Relaxed structures: PdSi

Films of PdSi with (010) faces were cut to different thicknesses. Each has the bulk's composition, and bare surfaces. The in-plane lattice was held at the bulk's, and all atoms relaxed.

The (010) surface of PdSi (Pnma), 3.5 Å film, relaxed in PBE (VASP):
8
Lattice="6.173 0 0 0 5.6158 0 0 0 14.7356" pbc="T T F"
Si 5.89 1.787 6.656
Pd 1.878 2.759 6.728
Si 3.369 4.595 6.656
Pd 1.208 5.566 6.728
Pd 4.964 0.049 8.008
Pd 4.295 2.857 8.008
Si 2.804 1.021 8.079
Si 0.283 3.829 8.079
